Relaxed structures: Mg14MnBi

One point defect at a time was put into Mg14MnBi: Mg vacancy (next to 12 Mg); Mn-on-Mg antisite (next to 12 Mg); Mn-on-Mg antisite (next to 10 Mg and 2 Mn). The perfect cell has 32 atoms. Its lattice was held, and the atoms relaxed.

Mg14MnBi (P-6m2), spin-polarized, relaxed in r2SCAN:
{"group": "P-6m2", "cell": {"a": 6.345, "c": 10.292}, "sites": [["Bi", "1b", 0, 0, 0.5], ["Mg", "2i", "2/3", "1/3", 0.2491], ["Mg", "3j", 0.5002, 0.0005, 0], ["Mg", "3k", 0.5002, 0.0003, 0.5], ["Mg", "6n", 0.1661, 0.3323, 0.2406], ["Mn", "1a", 0, 0, 0]]}

Mg14MnBi (P-6m2), spin-polarized, relaxed in PBEsol:
{"group": "P-6m2", "cell": {"a": 6.293, "c": 10.28}, "sites": [["Bi", "1b", 0, 0, 0.5], ["Mg", "2i", "2/3", "1/3", 0.251], ["Mg", "3j", 0.5013, 0.0025, 0], ["Mg", "3k", 0.0008, 0.5004, 0.5], ["Mg", "6n", 0.1644, 0.3288, 0.2372], ["Mn", "1a", 0, 0, 0]]}

A neutral Mg vacancy (next to 12 Mg) in Mg14MnBi (P-6m2), 32-atom cell, spin-polarized, relaxed in r2SCAN:
{"group": "P3m1", "cell": {"a": 6.345, "c": 20.583}, "sites": [["Bi", "1b", "1/3", "2/3", 0.2464], ["Bi", "1b", "1/3", "2/3", 0.7522], ["Mg", "1a", 0, 0, 0.3729], ["Mg", "1a", 0, 0, 0.6251], ["Mg", "1a", 0, 0, 0.8774], ["Mg", "3d", 0.0007, 0.5003, 0.8813], ["Mg", "3d", 0.0011, 0.5006, 0.3783], ["Mg", "3d", 0.0015, 0.5008, 0.6205], ["Mg", "3d", 0.0023, 0.5012, 0.1196], ["Mg", "3d", 0.3285, 0.1642, 0.0022], ["Mg", "3d", 0.3305, 0.1653, 0.2475], ["Mg", "3d", 0.3326, 0.1663, 0.7512], ["Mg", "3d", 0.3331, 0.1666, 0.4994], ["Mn", "1b", "1/3", "2/3", 0.0011], ["Mn", "1b", "1/3", "2/3", 0.4996]]}

A neutral Mg vacancy (next to 12 Mg) in Mg14MnBi (P-6m2), 32-atom cell, spin-polarized, relaxed in PBEsol:
{"group": "P3m1", "cell": {"a": 6.293, "c": 20.56}, "sites": [["Bi", "1b", "1/3", "2/3", 0.2474], ["Bi", "1b", "1/3", "2/3", 0.7521], ["Mg", "1a", 0, 0, 0.3719], ["Mg", "1a", 0, 0, 0.6258], ["Mg", "1a", 0, 0, 0.8769], ["Mg", "3d", 0.004, 0.502, 0.3798], ["Mg", "3d", 0.0041, 0.502, 0.8833], ["Mg", "3d", 0.0048, 0.5024, 0.6189], ["Mg", "3d", 0.0069, 0.5034, 0.1181], ["Mg", "3d", 0.3265, 0.1633, 0.0026], ["Mg", "3d", 0.331, 0.1655, 0.2467], ["Mg", "3d", 0.3315, 0.1658, 0.4992], ["Mg", "3d", 0.3341, 0.167, 0.7511], ["Mn", "1b", "1/3", "2/3", 0.0016], ["Mn", "1b", "1/3", "2/3", 0.4997]]}

A neutral Mn-on-Mg antisite (next to 12 Mg) in Mg14MnBi (P-6m2), 32-atom cell, spin-polarized, relaxed in r2SCAN:
{"group": "P3m1", "cell": {"a": 6.345, "c": 20.583}, "sites": [["Bi", "1b", "1/3", "2/3", 0.2506], ["Bi", "1b", "1/3", "2/3", 0.7527], ["Mg", "1a", 0, 0, 0.3728], ["Mg", "1a", 0, 0, 0.6244], ["Mg", "1a", 0, 0, 0.8768], ["Mg", "3d", 0.0001, 0.5001, 0.8824], ["Mg", "3d", 0.0016, 0.5008, 0.6201], ["Mg", "3d", 0.0019, 0.5009, 0.1214], ["Mg", "3d", 0.3267, 0.1633, 0.0038], ["Mg", "3d", 0.3268, 0.1634, 0.2449], ["Mg", "3d", 0.3327, 0.1663, 0.7509], ["Mg", "3d", 0.3329, 0.1665, 0.4986], ["Mg", "3d", 0.5003, 0.0006, 0.3772], ["Mn", "1a", 0, 0, 0.1236], ["Mn", "1b", "1/3", "2/3", 0.0022], ["Mn", "1b", "1/3", "2/3", 0.499]]}

A neutral Mn-on-Mg antisite (next to 12 Mg) in Mg14MnBi (P-6m2), 32-atom cell, spin-polarized, relaxed in PBEsol:
{"group": "P3m1", "cell": {"a": 6.293, "c": 20.56}, "sites": [["Bi", "1b", "1/3", "2/3", 0.2517], ["Bi", "1b", "1/3", "2/3", 0.7531], ["Mg", "1a", 0, 0, 0.3708], ["Mg", "1a", 0, 0, 0.6252], ["Mg", "1a", 0, 0, 0.8767], ["Mg", "3d", 0.0025, 0.5012, 0.3784], ["Mg", "3d", 0.0036, 0.5018, 0.8853], ["Mg", "3d", 0.0049, 0.5024, 0.6186], ["Mg", "3d", 0.0069, 0.5035, 0.12], ["Mg", "3d", 0.3234, 0.1617, 0.0053], ["Mg", "3d", 0.3253, 0.1626, 0.2421], ["Mg", "3d", 0.331, 0.1655, 0.4983], ["Mg", "3d", 0.3338, 0.1669, 0.7514], ["Mn", "1a", 0, 0, 0.1229], ["Mn", "1b", "1/3", "2/3", 0.0027], ["Mn", "1b", "1/3", "2/3", 0.4991]]}

A neutral Mn-on-Mg antisite (next to 10 Mg and 2 Mn) in Mg14MnBi (P-6m2), 32-atom cell, spin-polarized, relaxed in r2SCAN:
{"group": "Amm2", "cell": {"a": 20.583, "b": 6.345, "c": 10.99}, "sites": [["Bi", "4c", 0.247, 0, 0.333], ["Mg", "2b", 0.5, 0, 0.8329], ["Mg", "4c", 0.1203, 0, 0.5006], ["Mg", "4c", 0.1213, 0, 0.9981], ["Mg", "4c", 0.2482, 0, 0.8337], ["Mg", "4c", 0.3743, 0, 0.9998], ["Mg", "4c", 0.3784, 0, 0.4987], ["Mg", "4d", 0, 0.2499, 0.0823], ["Mg", "4e", 0.5, 0.2499, 0.0825], ["Mg", "8f", 0.1165, 0.2462, 0.752], ["Mg", "8f", 0.248, 0.249, 0.0836], ["Mg", "8f", 0.3789, 0.2487, 0.2499], ["Mn", "2a", 0, 0, 0.334], ["Mn", "2a", 0, 0, 0.8341], ["Mn", "2b", 0.5, 0, 0.3327]]}

A neutral Mn-on-Mg antisite (next to 10 Mg and 2 Mn) in Mg14MnBi (P-6m2), 32-atom cell, spin-polarized, relaxed in PBEsol:
{"group": "Amm2", "cell": {"a": 20.56, "b": 6.293, "c": 10.9}, "sites": [["Bi", "4c", 0.2466, 0, 0.3327], ["Mg", "2b", 0.5, 0, 0.8337], ["Mg", "4c", 0.1191, 0, 0.4995], ["Mg", "4c", 0.1203, 0, 0.9978], ["Mg", "4c", 0.2472, 0, 0.8331], ["Mg", "4c", 0.3729, 0, 0.9997], ["Mg", "4c", 0.3795, 0, 0.4972], ["Mg", "4d", 0, 0.2494, 0.0787], ["Mg", "4e", 0.5, 0.2487, 0.0819], ["Mg", "8f", 0.1124, 0.2471, 0.7542], ["Mg", "8f", 0.2469, 0.2496, 0.084], ["Mg", "8f", 0.3801, 0.2465, 0.2506], ["Mn", "2a", 0, 0, 0.3345], ["Mn", "2a", 0, 0, 0.8355], ["Mn", "2b", 0.5, 0, 0.3327]]}
